Relaxed structures: SnSi2O6

Hydrostatic pressure was applied to SnSi2O6. The atoms and the lattice relaxed at each pressure.

SnSi2O6 (C2), at 4 GPa, relaxed in LDA (VASP):
{"group": "C2", "cell": {"a": 8.541, "b": 4.607, "c": 5.52, "beta": 91.13}, "sites": [["O", "4c", 0.0457, 0.6832, 0.267], ["O", "4c", 0.1665, 0.1925, 0.8742], ["O", "4c", 0.2174, 0.1287, 0.4037], ["Si", "4c", 0.2197, 0.7831, 0.3459], ["Sn", "2a", 0, 0.425, 0]]}

SnSi2O6 (C2), at 8 GPa, relaxed in LDA (VASP):
{"group": "C2", "cell": {"a": 7.791, "b": 4.618, "c": 5.448, "beta": 97.47}, "sites": [["O", "4c", 0.0206, 0.676, 0.2679], ["O", "4c", 0.1829, 0.1857, 0.8725], ["O", "4c", 0.1955, 0.1442, 0.3939], ["Si", "4c", 0.2122, 0.7963, 0.3485], ["Sn", "2a", 0, 0.3955, 0]]}

SnSi2O6 (C2), at 16 GPa, relaxed in LDA (VASP):
{"group": "C2", "cell": {"a": 7.389, "b": 4.566, "c": 5.34, "beta": 100.61}, "sites": [["O", "4c", 0.0053, 0.6742, 0.2673], ["O", "4c", 0.1825, 0.1567, 0.3835], ["O", "4c", 0.1919, 0.1745, 0.8711], ["Si", "4c", 0.2073, 0.8037, 0.3486], ["Sn", "2a", 0, 0.3816, 0]]}
